Tetragonal MnCr3Ga4 from first principles

MnCr3Ga4 was modelled from MnFe3Al4 (P4/mmm) by replacing Al by Ga, then replacing Fe by Cr.

The geometry is from PBEsol (our DFT code, 420 eV cutoff) under symmetry constraints. Single-point runs followed with r2SCAN (GPAW) and rMS-RPBEl (VASP). Values from the machine-learned potential PET-OMat-S follow a separate relaxation.

Computing times, on virtual CPUs of a shared AMD EPYC server
Method | k-points | One run
PBEsol (our DFT code) | 12×12×3 | 65 s on 1 CPU
r2SCAN (GPAW) | 12×12×3 | not given
rMS-RPBEl (VASP) | 12×12×3 | not given
PET-OMat-S | n/a | under 1 s on 1 CPU
PBEsol+DMFT (w2dynamics) | 14×14×4 | not given
One run is the wall time to compute the 8-atom cell from scratch, at fixed geometry with those k-points, plus any analysis of its bands, orbitals and charges, which differs between methods. DMFT's k-points and times are for primitive cells, which can have fewer atoms, and one run covers its bands and all the iterations of its loop.

The formation energy's elemental references include antiferromagnetic fcc Mn. rMS-RPBEl is a regularised meta-GGA “made simple”, meant for molecules on metals. The density of states is a broadened average over interpolated bands, and can be 20% or more from the value at the Fermi level itself. Bulk MnCr3Ga4 was computed with parallel spins. At its relaxed geometry under PBEsol, the lower of two antiparallel starts ends within 15 meV per magnetic atom, so the true order is left open.

Tetragonal, P4/mmm (No. 123), with a = 3.000 Å, c = 11.680 Å
Ga 2h (1/2, 1/2, 0.1194), 2h (1/2, 1/2, 0.3719)
Mn 1a (0, 0, 0)
Cr 1b (0, 0, 1/2), 2g (0, 0, 0.2442)

At 0 K, PBEsol finds no imaginary vibration at the zone centre. In PBEsol it is unstable against its elements.

Formation energy (eV/atom): PBEsol gives 0.070, PET-OMat-S gives 0.058
Spin moment per atom (μB): PBEsol gives 1.19, r2SCAN gives 1.37, rMS-RPBEl gives 1.26
Volume per atom (Å³): PBEsol gives 13.14, PET-OMat-S gives 14.08
Bulk modulus (GPa): PBEsol gives 143, PET-OMat-S gives 116
Density of states at E_F (states/eV per atom): PBEsol gives 0.65, r2SCAN gives 0.41, rMS-RPBEl gives 0.46
Shear modulus (GPa): PBEsol gives 43, PET-OMat-S gives 27

It has no band gap in PBEsol, and the states at the Fermi level are mainly Cr d and Mn d. r2SCAN in our DFT code has no result, as it relaxes the parent to another structure. Dynamical mean-field theory (PBEsol+DMFT in w2dynamics; U = 4.5 eV and J = 0.7 eV on Cr d; U = 6 eV and J = 0.76 eV on Mn d) describes the paramagnet at 600 K. Such results depend on U and J. The paramagnet is a bad metal, in which d electrons of Mn and Cr scatter too strongly to form quasiparticles, so it has no mass enhancement. It has unscreened d moments of up to 2.7 μB.